Relaxed structures: Co3Zn2Ge2

In Co3Zn2Ge2, one Co atom in 12 (11-fold site) was replaced by Rh or Pd. All runs used one cell of 28 atoms, in which the atoms and the lattice relaxed.

Co3Zn2Ge2 (R-3m), relaxed in PBEsol:
{"group": "R-3m", "cell": {"a": 3.961, "c": 19.308}, "sites": [["Co", "3a", 0, 0, 0], ["Co", "6c", 0, 0, 0.2627], ["Ge", "6c", 0, 0, 0.3882], ["Zn", "6c", 0, 0, 0.134]]}

Co3Zn2Ge2 (R-3m), relaxed in r2SCAN+rVV10:
{"group": "R-3m", "cell": {"a": 3.96, "c": 19.279}, "sites": [["Co", "3a", 0, 0, 0], ["Co", "6c", 0, 0, 0.263], ["Ge", "6c", 0, 0, 0.3887], ["Zn", "6c", 0, 0, 0.1338]]}

Co3Zn2Ge2 (R-3m), relaxed in HSE06:
{"group": "R-3m", "cell": {"a": 3.969, "c": 19.397}, "sites": [["Co", "3a", 0, 0, 0], ["Co", "6c", 0, 0, 0.2652], ["Ge", "6c", 0, 0, 0.3887], ["Zn", "6c", 0, 0, 0.1336]]}

Rh substituting for Co (11-fold site) in Co3Zn2Ge2 (R-3m), 1 in 12, relaxed in r2SCAN:
{"group": "R3m", "cell": {"a": 7.986, "c": 19.479}, "sites": [["Co", "3a", 0, 0, 0.2626], ["Co", "3a", 0, 0, 0.9999], ["Co", "9b", 0.0002, 0.5001, 0.2635], ["Co", "9b", 0.0047, 0.5023, 0.999], ["Co", "9b", 0.1675, 0.3349, 0.0705], ["Ge", "3a", 0, 0, 0.3874], ["Ge", "3a", 0, 0, 0.6081], ["Ge", "9b", 0.1671, 0.3343, 0.9452], ["Ge", "9b", 0.172, 0.3439, 0.7206], ["Rh", "3a", 0, 0, 0.7387], ["Zn", "3a", 0, 0, 0.1343], ["Zn", "3a", 0, 0, 0.8698], ["Zn", "9b", 0.0026, 0.5013, 0.8663], ["Zn", "9b", 0.0078, 0.5039, 0.1347]]}

Rh substituting for Co (11-fold site) in Co3Zn2Ge2 (R-3m), 1 in 12, relaxed in PBEsol:
{"group": "R3m", "cell": {"a": 7.963, "c": 19.414}, "sites": [["Co", "3a", 0, 0, 0.2622], ["Co", "3a", 0, 0, 0.9999], ["Co", "9b", 0.0002, 0.5001, 0.2632], ["Co", "9b", 0.0045, 0.5023, 0.999], ["Co", "9b", 0.1676, 0.3351, 0.0709], ["Ge", "3a", 0, 0, 0.3872], ["Ge", "3a", 0, 0, 0.6083], ["Ge", "9b", 0.1671, 0.3343, 0.9453], ["Ge", "9b", 0.1719, 0.3437, 0.7205], ["Rh", "3a", 0, 0, 0.7388], ["Zn", "3a", 0, 0, 0.1344], ["Zn", "3a", 0, 0, 0.8695], ["Zn", "9b", 0.0026, 0.5013, 0.8661], ["Zn", "9b", 0.0074, 0.5037, 0.1349]]}

Rh substituting for Co (11-fold site) in Co3Zn2Ge2 (R-3m), 1 in 12, relaxed in r2SCAN+rVV10:
{"group": "R3m", "cell": {"a": 7.964, "c": 19.381}, "sites": [["Co", "3a", 0, 0, 0.2626], ["Co", "3a", 0, 0, 0], ["Co", "9b", 0.0003, 0.5001, 0.2635], ["Co", "9b", 0.0046, 0.5023, 0.999], ["Co", "9b", 0.1675, 0.335, 0.0706], ["Ge", "3a", 0, 0, 0.3877], ["Ge", "3a", 0, 0, 0.6077], ["Ge", "9b", 0.1671, 0.3342, 0.9449], ["Ge", "9b", 0.172, 0.344, 0.7209], ["Rh", "3a", 0, 0, 0.7387], ["Zn", "3a", 0, 0, 0.1343], ["Zn", "3a", 0, 0, 0.8697], ["Zn", "9b", 0.0026, 0.5013, 0.8662], ["Zn", "9b", 0.0077, 0.5039, 0.1347]]}

Rh substituting for Co (11-fold site) in Co3Zn2Ge2 (R-3m), 1 in 12, relaxed in HSE06:
{"group": "R3m", "cell": {"a": 7.983, "c": 19.502}, "sites": [["Co", "3a", 0, 0, 0.2649], ["Co", "3a", 0, 0, 0.9997], ["Co", "9b", 0.0003, 0.5002, 0.2657], ["Co", "9b", 0.0045, 0.5022, 0.999], ["Co", "9b", 0.1674, 0.3348, 0.0683], ["Ge", "3a", 0, 0, 0.3881], ["Ge", "3a", 0, 0, 0.607], ["Ge", "9b", 0.1668, 0.3337, 0.9451], ["Ge", "9b", 0.1724, 0.3448, 0.7211], ["Rh", "3a", 0, 0, 0.7367], ["Zn", "3a", 0, 0, 0.1343], ["Zn", "3a", 0, 0, 0.8694], ["Zn", "9b", 0.0033, 0.5016, 0.8665], ["Zn", "9b", 0.0074, 0.5037, 0.1344]]}

Pd substituting for Co (11-fold site) in Co3Zn2Ge2 (R-3m), 1 in 12, relaxed in r2SCAN:
{"group": "R3m", "cell": {"a": 7.985, "c": 19.564}, "sites": [["Co", "3a", 0, 0, 0.0003], ["Co", "3a", 0, 0, 0.7368], ["Co", "9b", 0.002, 0.501, 0.263], ["Co", "9b", 0.167, 0.3341, 0.3334], ["Co", "9b", 0.1671, 0.3341, 0.0702], ["Ge", "3a", 0, 0, 0.394], ["Ge", "3a", 0, 0, 0.6133], ["Ge", "9b", 0.0011, 0.5006, 0.3883], ["Ge", "9b", 0.0139, 0.5069, 0.6143], ["Pd", "3a", 0, 0, 0.2584], ["Zn", "3a", 0, 0, 0.1285], ["Zn", "3a", 0, 0, 0.8656], ["Zn", "9b", 0.1692, 0.3385, 0.4671], ["Zn", "9b", 0.1732, 0.3463, 0.198]]}

Pd substituting for Co (11-fold site) in Co3Zn2Ge2 (R-3m), 1 in 12, relaxed in PBEsol:
{"group": "R3m", "cell": {"a": 7.963, "c": 19.491}, "sites": [["Co", "3a", 0, 0, 0.2628], ["Co", "3a", 0, 0, 0.9997], ["Co", "9b", 0.0007, 0.5004, 0.9998], ["Co", "9b", 0.0007, 0.5004, 0.2629], ["Co", "9b", 0.1678, 0.3355, 0.0707], ["Ge", "3a", 0, 0, 0.3864], ["Ge", "3a", 0, 0, 0.6066], ["Ge", "9b", 0.1672, 0.3344, 0.9452], ["Ge", "9b", 0.1734, 0.3467, 0.719], ["Pd", "3a", 0, 0, 0.7416], ["Zn", "3a", 0, 0, 0.1345], ["Zn", "3a", 0, 0, 0.8711], ["Zn", "9b", 0.0049, 0.5025, 0.8662], ["Zn", "9b", 0.0122, 0.5061, 0.1354]]}

Pd substituting for Co (11-fold site) in Co3Zn2Ge2 (R-3m), 1 in 12, relaxed in r2SCAN+rVV10:
{"group": "R3m", "cell": {"a": 7.963, "c": 19.462}, "sites": [["Co", "3a", 0, 0, 0.2632], ["Co", "3a", 0, 0, 0.9997], ["Co", "9b", 0.0008, 0.5004, 0.2631], ["Co", "9b", 0.0008, 0.5004, 0.9999], ["Co", "9b", 0.1677, 0.3354, 0.0704], ["Ge", "3a", 0, 0, 0.387], ["Ge", "3a", 0, 0, 0.6057], ["Ge", "9b", 0.1672, 0.3344, 0.9447], ["Ge", "9b", 0.1736, 0.3472, 0.7194], ["Pd", "3a", 0, 0, 0.7414], ["Zn", "3a", 0, 0, 0.1345], ["Zn", "3a", 0, 0, 0.8713], ["Zn", "9b", 0.0051, 0.5026, 0.8662], ["Zn", "9b", 0.0126, 0.5063, 0.1353]]}

Pd substituting for Co (11-fold site) in Co3Zn2Ge2 (R-3m), 1 in 12, relaxed in HSE06:
{"group": "R3m", "cell": {"a": 7.983, "c": 19.587}, "sites": [["Co", "3a", 0, 0, 0.0007], ["Co", "3a", 0, 0, 0.7344], ["Co", "9b", 0.002, 0.501, 0.2653], ["Co", "9b", 0.167, 0.3341, 0.068], ["Co", "9b", 0.1673, 0.3347, 0.3332], ["Ge", "3a", 0, 0, 0.3955], ["Ge", "3a", 0, 0, 0.6128], ["Ge", "9b", 0.001, 0.5005, 0.3884], ["Ge", "9b", 0.0152, 0.5076, 0.6137], ["Pd", "3a", 0, 0, 0.2615], ["Zn", "3a", 0, 0, 0.1291], ["Zn", "3a", 0, 0, 0.8656], ["Zn", "9b", 0.1698, 0.3396, 0.4669], ["Zn", "9b", 0.173, 0.346, 0.1981]]}
